Co2InGe (Fm-3m)

Co2InGe was built from Ni2ZnGe (Fm-3m) by replacing Zn by In, then replacing Ni by Co.

How was it computed?
Structure relaxed by PBEsol in the program VASP. Also run on that structure: r2SCAN (GPAW). Relaxed separately: the machine-learned potential PET-OMat-S.

Computing times, on virtual CPUs of a shared server
Method | k-points | One run
PBEsol (VASP) | 10×10×10 | not given
r2SCAN (GPAW) | 10×10×10 | 3.5 min on 2 CPUs
PET-OMat-S | n/a | under 1 s on 1 CPU
One run is the wall time to compute the 4-atom cell from scratch, at fixed geometry with those k-points, plus any analysis of its bands, orbitals and charges, which differs between methods.

A machine-learned potential finds that this structure, once disturbed, distorts and gains at least 42 meV per atom. The density of states is a broadened average over interpolated bands, and can be 20% or more from the value at the Fermi level itself. PBEsol: This metal's shear constants change too much with the k-mesh or smearing to give. Bulk Co2InGe was computed with parallel spins. At its relaxed geometry under PBEsol, the lower of two antiparallel starts ends about 40 meV per magnetic atom higher, and no other order was tried.

What does the calculation predict?
Formation energy (eV/atom): PBEsol gives 0.040, PET-OMat-S gives 0.102
Spin moment per atom (μB): PBEsol gives 0.32, r2SCAN gives 0.43
Volume per atom (Å³): PBEsol gives 13.30, PET-OMat-S gives 13.96
Bulk modulus (GPa): PBEsol gives 161
Density of states at E_F (states/eV per atom): PBEsol gives 0.46, r2SCAN gives 0.37
Highest phonon at Γ (cm⁻¹): PBEsol gives 215, PET-OMat-S gives 203

It has no band gap in PBEsol, and the states at the Fermi level are mainly Co d.

What is known of its stability?
At 0 K, PBEsol finds no imaginary vibration at the zone centre, though PET-OMat-S finds almost no stiffness against one strain. In PBEsol it is unstable against its elements.

Where are the atoms?
The crystal is cubic (Fm-3m). Its primitive cell in extended XYZ format, in Å:
4
Lattice="0 2.9853 2.9853 2.9853 0 2.9853 2.9853 2.9853 0" pbc="T T T"
Co 1.493 1.493 1.493
Co 4.478 4.478 4.478
In 0 0 0
Ge 2.985 2.985 2.985